Crystal record: Ca3Fe3Sb4 (Fdd2)

The starting structure is that of Nd3Au3Bi4 (I-43d), with Au replaced by Fe, Bi replaced by Sb, and Nd replaced by Ca.

Method
VASP relaxed the atoms and the lattice in PBE, with PBE PAW potentials (Ca_pv, Fe_pv, Sb), a 520 eV cutoff, Gaussian smearing of 0.1 eV and 4×4×4 k-points along the computed cell's own vectors. The spins are collinear and spin–orbit coupling is left out, so no moment has an orbital part. An atom's moment is the part within a sphere round it, so the atoms' moments needn't add up to the cell's. In a test, such moments on V to Ni lay typically 0.2 to 0.4 μB from measured ordered moments. In a test, a search of spin orders like the one below ended with antiparallel spins for three in four known antiferromagnets, and with parallel ones for seven in eight ferromagnets.

Computing times, on virtual CPUs of a shared server
Method | k-points | Work | Runs | Total CPU time
PBE (VASP) | 4×4×4 | 1 cell of 20 atoms, relaxed | 7 | 17 h
A total includes any relaxation, mostly from another method's geometry, and further runs for band edges, spin states, other properties or references, whose cells and meshes can differ.

The PBE formation energy is against the pure elements, each relaxed by the same method, and has no fitted corrections. In a test on known compounds, such values lay typically 0.05 eV per atom from measured enthalpies, and over 0.18 in one case of ten. It doesn't show whether the crystal is stable against other compounds.

Results
Property | Method and value
Net spin moment of the 20-atom cell | PBE gives 0.00 μB
Formation energy | PBE gives −0.268 eV/atom
Volume | PBE gives 23.90 Å³ per atom

In PBE the state given has antiparallel spins that cancel, and no gap or one of under 0.1 eV. Its spins started with sizes of 3 μB on Fe. The crystal was first relaxed from a start with parallel spins, and two other patterns of signs were then tried at that geometry. The lower lay 158 meV per atom of Fe below the first state, so it was relaxed in its turn and is the one given. The first had parallel spins, with a net moment of 16.42 μB for this cell. An order that wasn't tried may lie lower. The relaxation kept the symmetry of the atoms and their starting spins. Any distortions of under 0.02 Å were then averaged out. The crystal started in the space group I-43d and ended in Fdd2. That change may belong to this one state at 0 K, and need not be seen in a sample.

Structure
The crystal is orthorhombic (Fdd2). Its 20-atom cell in POSCAR format:
Ca3Fe3Sb4
1.0
-4.9375 4.889 4.889
4.9375 -4.9501 4.9501
4.9375 4.9501 -4.9501
Ca Fe Sb
6 6 8
Direct
0.871 0.2468 0.1221
0.629 0.7511 0.3759
0.25 0.1209 0.8709
0.75 0.3709 0.6209
0.129 0.8759 0.2511
0.371 0.6221 0.7468
0.3773 0.2529 0.6295
0.1227 0.7522 0.8756
0.25 0.6253 0.3753
0.75 0.8753 0.1253
0.6227 0.3756 0.2522
0.8773 0.1295 0.7529
0.6238 0.5009 0.9983
0.5033 0.0005 0.6282
0.9967 0.625 0.4973
0.8762 0.8745 0.8771
0.4967 0.9973 0.125
0.1238 0.4983 0.0009
0.0033 0.1282 0.5005
0.3762 0.3771 0.3745

Spin moments in μB, in the same order of atoms:
PBE: 0.02 0.02 −0.01 0.01 −0.02 −0.02 2.52 2.52 2.42 −2.42 −2.52 −2.52 0.00 0.00 0.00 0.00 0.00 0.00 0.00 0.00